Relaxed structures: Ge2SSe

One point defect at a time was put into strained Ge2SSe: Se-on-S antisite; S-on-Se antisite. The perfect cell has 32 atoms. Its lattice was held, and the atoms relaxed.

Ge2SSe (Pmn21), under +2.4% of biaxial strain in the (010) plane (on the ordered crystal's own axes), relaxed in rev-vdW-DF2 (VASP):
{"group": "Pmn2_1", "cell": {"a": 3.878, "b": 10.692, "c": 4.459}, "sites": [["Ge", "2a", 0, 0.3686, 0.1133], ["Ge", "2a", 0, 0.877, 0.3713], ["S", "2a", 0, 0.0968, 0.5172], ["Se", "2a", 0, 0.6061, 0.9982]]}

A neutral Se-on-S antisite in Ge2SSe (Pmn21), under +2.4% of biaxial strain in the (010) plane (on the ordered crystal's own axes), 32-atom cell, relaxed in rev-vdW-DF2 (VASP):
32
Lattice="8.9179 0 0 4.4589 7.7565 0 0 0 10.6925" pbc="T T T"
S 4.554 1.948 1.034
S 9.013 5.808 1.034
S 8.964 1.951 1.063
S 4.505 5.805 1.063
Ge 6.126 0 1.313
Ge 6.12 3.88 1.333
Ge 10.579 3.876 1.333
Ge 1.588 0 1.394
Ge 2.739 1.94 3.925
Ge 7.184 1.943 3.941
Ge 7.197 5.817 3.925
Ge 11.643 5.814 3.941
Se 4.454 0 4.2
Se 8.895 0 4.203
Se 4.449 3.88 4.204
Se 8.908 3.877 4.204
Se 2.226 1.942 6.46
Se 6.677 1.94 6.479
Se 6.684 5.814 6.46
Se 11.135 5.817 6.479
Ge 0.515 0 6.746
Ge 4.957 0 6.741
Ge 4.963 3.88 6.743
Ge 9.422 3.877 6.743
Ge 8.353 1.928 9.395
Ge 3.936 2.018 9.373
Ge 8.395 5.739 9.373
Ge 3.894 5.828 9.395
Se 2.259 0 9.594
S 6.771 0 9.655
S 2.314 3.888 9.666
S 6.773 3.869 9.666

A neutral S-on-Se antisite in Ge2SSe (Pmn21), under +2.4% of biaxial strain in the (010) plane (on the ordered crystal's own axes), 32-atom cell, relaxed in rev-vdW-DF2 (VASP):
32
Lattice="8.9179 0 0 4.4589 7.7565 0 0 0 10.6925" pbc="T T T"
S 4.524 1.939 1.02
S 8.998 1.939 1.028
S 4.535 5.818 1.034
S 8.994 5.817 1.034
Ge 1.66 0 1.305
Ge 6.107 0.004 1.312
Ge 6.107 3.874 1.312
Ge 10.577 3.878 1.305
Ge 7.204 1.939 3.938
Ge 2.676 1.939 4.025
Ge 7.196 5.816 3.957
Ge 11.655 5.818 3.957
Se 0.004 0.003 4.208
Se 4.426 0.012 4.233
Se 4.426 3.866 4.233
Se 8.922 3.875 4.208
S 2.168 1.939 6.426
Se 6.683 1.939 6.477
Se 6.688 5.827 6.488
Se 11.147 5.808 6.488
Ge 0.557 0.073 6.744
Ge 9.475 3.805 6.744
Ge 4.968 3.889 6.763
Ge 9.427 7.746 6.763
Ge 3.882 1.939 9.364
Ge 8.342 1.939 9.371
Ge 3.891 5.819 9.374
Ge 8.35 5.816 9.374
S 2.307 3.88 9.642
S 6.766 7.755 9.642
S 6.766 0 9.655
S 6.766 3.878 9.655
